Monoclinic CsRbIn2I4 from first principles

This crystal was built from CsInBr2 (C2/c) by replacing Br by I, then replacing 50% of the Cs by Rb in an ordered pattern.

Our DFT code relaxed the cell in r2SCAN, with our DFT code's soft PAW datasets, plane waves to 500 eV, Gaussian smearing of 0.02 eV. That geometry also served for the hybrid HSE06 (our DFT code). A copy was also relaxed with PBEsol (our DFT code).

Computing times, on virtual CPUs of a shared AMD EPYC server
Method | k-points | One run
r2SCAN (our DFT code) | 4×4×3 | 2.3 min on 1 CPU
PBEsol (our DFT code) | 4×4×3 | 77 s on 1 CPU
rSCAN (GPAW) | 4×4×3 | not given
TASK (VASP) | 4×4×3 | not given
DSH (VASP) | 2×2×2 | not given
HSE06 (our DFT code) | 2×2×2 | 59 s on 1 CPU
One run is the wall time to compute the 8-atom cell from scratch, at fixed geometry with those k-points, plus any analysis of its bands, orbitals and charges, which differs between methods. One run of DSH (VASP) leaves out the run for its permittivity.

Spin-orbit coupling is left out of the properties listed below, though the crystal holds I. The formation energy's elemental references include the I2 molecule.

The crystal is monoclinic (C2). Its primitive cell in extended XYZ format, in Å:
8
Lattice="5.3866 -5.0974 -0.0007 5.3866 5.0974 -0.0007 -4.9787 0 7.2372" pbc="T T T"
I 6.508 -0.918 1.668
I -0.686 0.91 5.474
I 1.776 -0.918 1.949
I 3.991 0.91 5.381
In 4.142 1.29 1.809
In 1.653 -1.329 5.427
Rb 4.142 -3.782 1.809
Cs 1.653 3.836 5.427

Method | Band gap (eV) | Formation energy (eV/atom) | Volume per atom (Å³) | Bulk modulus (GPa)
r2SCAN | 2.52 | −1.235 | 49.68 | n/a
HSE06 | 2.87 | n/a | n/a | n/a
PBEsol | 2.07 | −1.087 | 46.48 | 10

In r2SCAN the gap is nearly direct; the valence edge is mainly I p and In s; the conduction edge is mainly In p. TASK in the program VASP disagrees on the band gap, giving 3.79 eV. The hybrid DSH in the program VASP disagrees on the band gap, giving 3.73 eV.

At 0 K, r2SCAN finds a vibration that is very soft or unstable, though local-orbital LDA in the program CP2K finds no imaginary vibration at the zone centre. Its r2SCAN energy of mixing from CsInI2 and RbInI2 in the C2/c structure is +4 meV/atom.